Relaxed structures: HfMoN

In HfMoN, every Mo atom was replaced by Nb, Ru or W. Each began in the structure of HfMoN, and the atoms and the lattice relaxed within its symmetry.

HfMoN (P3m1), relaxed in PW91 (Quantum ESPRESSO):
{"group": "P3m1", "cell": {"a": 3.16, "c": 4.804}, "sites": [["Hf", "1b", "1/3", "2/3", 0.2516], ["Mo", "1c", "2/3", "1/3", 0.7567], ["N", "1a", 0, 0, 0.9917]]}

HfNbN (P3m1), relaxed in PW91 (Quantum ESPRESSO):
{"group": "P3m1", "cell": {"a": 3.172, "c": 5.031}, "sites": [["Hf", "1b", "1/3", "2/3", 0.2517], ["N", "1a", 0, 0, 0.9983], ["Nb", "1c", "2/3", "1/3", 0.75]]}

HfNbN (P3m1), relaxed in r2SCAN (our DFT code):
{"group": "P3m1", "cell": {"a": 3.159, "c": 5.025}, "sites": [["Hf", "1b", "1/3", "2/3", 0.2521], ["N", "1a", 0, 0, 0.9996], ["Nb", "1c", "2/3", "1/3", 0.7483]]}

HfRuN (P3m1), unstable to distortion according to a learned potential, relaxed in PW91 (Quantum ESPRESSO):
{"group": "P3m1", "cell": {"a": 3.255, "c": 4.441}, "sites": [["Hf", "1b", "1/3", "2/3", 0.2438], ["N", "1a", 0, 0, 0.9953], ["Ru", "1c", "2/3", "1/3", 0.7609]]}

HfRuN (P3m1), unstable to distortion according to a learned potential, relaxed in r2SCAN (our DFT code):
{"group": "P3m1", "cell": {"a": 3.236, "c": 4.434}, "sites": [["Hf", "1b", "1/3", "2/3", 0.2437], ["N", "1a", 0, 0, 0.9984], ["Ru", "1c", "2/3", "1/3", 0.758]]}

HfWN (P3m1), relaxed in PW91 (Quantum ESPRESSO):
{"group": "P3m1", "cell": {"a": 3.142, "c": 4.838}, "sites": [["Hf", "1b", "1/3", "2/3", 0.2559], ["N", "1a", 0, 0, 0.992], ["W", "1c", "2/3", "1/3", 0.7522]]}

HfNbN (P3m1), held on the lattice of HfMoN, relaxed in PBEsol (our DFT code):
{"group": "P3m1", "cell": {"a": 3.128, "c": 4.763}, "sites": [["Hf", "1b", "1/3", "2/3", 0.2535], ["N", "1a", 0, 0, 0.9972], ["Nb", "1c", "2/3", "1/3", 0.7494]]}

HfNbN (P3m1), held on the lattice of HfMoN, relaxed in PW91 (Quantum ESPRESSO):
{"group": "P3m1", "cell": {"a": 3.16, "c": 4.804}, "sites": [["Hf", "1b", "1/3", "2/3", 0.2537], ["N", "1a", 0, 0, 0.9977], ["Nb", "1c", "2/3", "1/3", 0.7486]]}

HfNbN (P3m1), held on the lattice of HfMoN, relaxed in r2SCAN (our DFT code):
{"group": "P3m1", "cell": {"a": 3.144, "c": 4.797}, "sites": [["Hf", "1b", "1/3", "2/3", 0.254], ["N", "1a", 0, 0, 0.9988], ["Nb", "1c", "2/3", "1/3", 0.7472]]}
